Relaxed structures: MgSnAs2

The amount of In in MgSnAs2 was varied, by putting it in place of one Mg atom in cells of 28 and 16 atoms. In each cell the atoms and the lattice relaxed.

In substituting for Mg in MgSnAs2 (R3m), 14.3% In, relaxed in PBEsol (VASP):
{"group": "R3", "cell": {"a": 11.406, "c": 20.76}, "sites": [["As", "3a", 0, 0, 0.1224], ["As", "3a", 0, 0, 0.6315], ["As", "9b", 0.0472, 0.2384, 0.7878], ["As", "9b", 0.0527, 0.2396, 0.2969], ["As", "9b", 0.1395, 0.7147, 0.6304], ["As", "9b", 0.1436, 0.7133, 0.1214], ["In", "3a", 0, 0, 0.9907], ["Mg", "9b", 0.0444, 0.2365, 0.6578], ["Mg", "9b", 0.1492, 0.7193, 0.9913], ["Sn", "3a", 0, 0, 0.5086], ["Sn", "9b", 0.0494, 0.2411, 0.174], ["Sn", "9b", 0.143, 0.7139, 0.506]]}

In substituting for Mg in MgSnAs2 (R3m), 25% In, relaxed in PBEsol (VASP):
{"group": "R3m", "cell": {"a": 8.667, "c": 20.734}, "sites": [["As", "3a", 0, 0, 0.37], ["As", "3a", 0, 0, 0.8761], ["As", "9b", 0.0059, 0.5029, 0.3698], ["As", "9b", 0.1674, 0.3349, 0.2118], ["In", "3a", 0, 0, 0.0082], ["Mg", "9b", 0.0067, 0.5034, 0.0079], ["Sn", "3a", 0, 0, 0.493], ["Sn", "9b", 0.1692, 0.3384, 0.8281]]}
